Relaxed structures: HfSnO4

In HfSnO4, one Hf atom in 4 was replaced by In, La or Ta. All runs used one cell of 24 atoms, in which the atoms and the lattice relaxed.

HfSnO4 (Pmn21), relaxed in r2SCAN (VASP):
{"group": "Pmn2_1", "cell": {"a": 3.204, "b": 9.588, "c": 4.798}, "sites": [["Hf", "2a", 0, 0.3742, 0.0004], ["O", "2a", 0, 0.0257, 0.3068], ["O", "2a", 0, 0.2219, 0.6928], ["O", "2a", 0, 0.5292, 0.3058], ["O", "2a", 0, 0.7235, 0.6959], ["Sn", "2a", 0, 0.8761, 0.9984]]}

In substituting for Hf in HfSnO4 (Pmn21), 1 in 4, relaxed in r2SCAN (VASP):
24
Lattice="-3.2168 0.0002 -4.8155 3.2168 0.0002 -4.8155 0 -9.6457 0.0004" pbc="T T T"
Sn 0 -1.193 -9.619
O 0 -7.574 -8.155
O 0 -2.645 -8.159
Sn -1.605 -8.455 -7.213
Sn 1.605 -8.455 -7.213
O 0 -9.442 -6.309
O 0 -4.525 -6.285
O -1.534 -7.012 -5.784
O 1.534 -7.012 -5.784
O -1.61 -2.13 -5.737
O 1.61 -2.13 -5.737
Hf 0 -6.031 -4.817
Sn 0 -1.198 -4.809
O -1.603 -0.249 -3.885
O 1.603 -0.249 -3.885
O -1.547 -5.066 -3.848
O 1.547 -5.066 -3.848
O 0 -7.513 -3.33
O 0 -2.629 -3.338
Hf -1.604 -3.618 -2.419
Hf 1.604 -3.618 -2.419
O 0 -9.404 -1.478
O 0 -4.478 -1.481
In 0 -6.049 -0.018

In substituting for Hf in HfSnO4 (Pmn21), 1 in 4, relaxed in PBEsol (VASP):
24
Lattice="-3.2167 -0.001 -4.8178 3.2167 -0.001 -4.8178 0 -9.6488 -0.0021" pbc="T T T"
Sn 0 -1.2 -9.622
O 0 -7.576 -8.167
O 0 -2.655 -8.158
Sn -1.605 -8.454 -7.218
Sn 1.605 -8.454 -7.218
O 0 -9.448 -6.318
O 0 -4.524 -6.287
O -1.529 -7.009 -5.786
O 1.529 -7.009 -5.786
O -1.61 -2.139 -5.742
O 1.61 -2.139 -5.742
Hf 0 -6.026 -4.819
Sn 0 -1.204 -4.811
O -1.602 -0.249 -3.889
O 1.602 -0.249 -3.889
O -1.548 -5.07 -3.85
O 1.548 -5.07 -3.85
O 0 -7.508 -3.336
O 0 -2.639 -3.335
Hf -1.605 -3.626 -2.42
Hf 1.605 -3.626 -2.42
O 0 -9.409 -1.484
O 0 -4.479 -1.482
In 0 -6.049 -0.023

La substituting for Hf in HfSnO4 (Pmn21), 1 in 4, spin-polarized, relaxed in r2SCAN (VASP):
24
Lattice="-3.2892 0.0276 -4.8294 3.2892 0.0276 -4.8294 0 -9.8054 0.0551" pbc="T T T"
Sn 0 -1.159 -9.636
O 0 -2.648 -8.21
O 0 -7.844 -8.116
Sn -1.638 -8.631 -7.164
Sn 1.638 -8.631 -7.164
O 0 -9.627 -6.256
O 0 -4.551 -6.346
O -1.439 -7.15 -5.794
O 1.439 -7.15 -5.794
O -1.651 -2.095 -5.753
O 1.651 -2.095 -5.753
Hf 0 -6.109 -4.805
Sn 0 -1.195 -4.819
O -1.633 -0.272 -3.879
O 1.633 -0.272 -3.879
O -1.438 -5.079 -3.794
O 1.438 -5.079 -3.794
O 0 -2.6 -3.358
O 0 -7.635 -3.242
Hf -1.636 -3.588 -2.424
Hf 1.636 -3.588 -2.424
O 0 -4.338 -1.486
O 0 -9.531 -1.377
La 0 -6.134 0.025

La substituting for Hf in HfSnO4 (Pmn21), 1 in 4, spin-polarized, relaxed in PBEsol (VASP):
24
Lattice="-3.2854 0.0233 -4.8297 3.2854 0.0233 -4.8297 0 -9.7998 0.0464" pbc="T T T"
Sn 0 -1.169 -9.636
O 0 -2.661 -8.206
O 0 -7.843 -8.138
Sn -1.636 -8.62 -7.176
Sn 1.636 -8.62 -7.176
O 0 -9.622 -6.265
O 0 -4.554 -6.349
O -1.444 -7.138 -5.796
O 1.444 -7.138 -5.796
O -1.649 -2.106 -5.758
O 1.649 -2.106 -5.758
Hf 0 -6.103 -4.813
Sn 0 -1.204 -4.819
O -1.63 -0.278 -3.879
O 1.63 -0.278 -3.879
O -1.441 -5.081 -3.802
O 1.441 -5.081 -3.802
O 0 -2.617 -3.358
O 0 -7.622 -3.256
Hf -1.634 -3.6 -2.422
Hf 1.634 -3.6 -2.422
O 0 -4.345 -1.485
O 0 -9.527 -1.393
La 0 -6.126 0.028

Ta substituting for Hf in HfSnO4 (Pmn21), 1 in 4, relaxed in r2SCAN (VASP):
24
Lattice="-3.202 -0.0139 -4.8115 3.202 -0.0139 -4.8115 0 -9.642 -0.0277" pbc="T T T"
O 0 -7.45 -8.209
O 0 -2.705 -8.148
Hf -1.59 -3.623 -7.225
Hf 1.59 -3.623 -7.225
O 0 -9.362 -6.297
O 0 -4.575 -6.285
O -1.647 -6.946 -5.752
O 1.647 -6.946 -5.752
O -1.605 -2.19 -5.747
O 1.605 -2.19 -5.747
Hf 0 -6.018 -4.81
Sn 0 -1.216 -4.816
O -1.659 -5.105 -3.897
O 1.659 -5.105 -3.897
O -1.603 -0.283 -3.879
O 1.603 -0.283 -3.879
O 0 -7.483 -3.375
O 0 -2.73 -3.355
Sn -1.593 -8.463 -2.441
Sn 1.593 -8.463 -2.441
O 0 -9.385 -1.493
O 0 -4.612 -1.466
Ta 0 -6.053 -0.045
Sn 0 -1.201 -0.004

Ta substituting for Hf in HfSnO4 (Pmn21), 1 in 4, relaxed in PBEsol (VASP):
24
Lattice="-3.1992 -0.0144 -4.8175 3.1992 -0.0144 -4.8175 0 -9.6601 -0.0287" pbc="T T T"
O 0 -7.452 -8.221
O 0 -2.724 -8.155
Hf -1.589 -3.633 -7.232
Hf 1.589 -3.633 -7.232
O 0 -9.372 -6.302
O 0 -4.589 -6.296
O -1.649 -6.946 -5.75
O 1.649 -6.946 -5.75
O -1.604 -2.205 -5.76
O 1.604 -2.205 -5.76
Hf 0 -6.022 -4.815
Sn 0 -1.223 -4.823
O -1.665 -5.116 -3.909
O 1.665 -5.116 -3.909
O -1.601 -0.289 -3.883
O 1.601 -0.289 -3.883
O 0 -7.484 -3.38
O 0 -2.753 -3.36
Sn -1.591 -8.477 -2.446
Sn 1.591 -8.477 -2.446
O 0 -9.398 -1.494
O 0 -4.625 -1.472
Ta 0 -6.057 -0.044
Sn 0 -1.207 -0.004
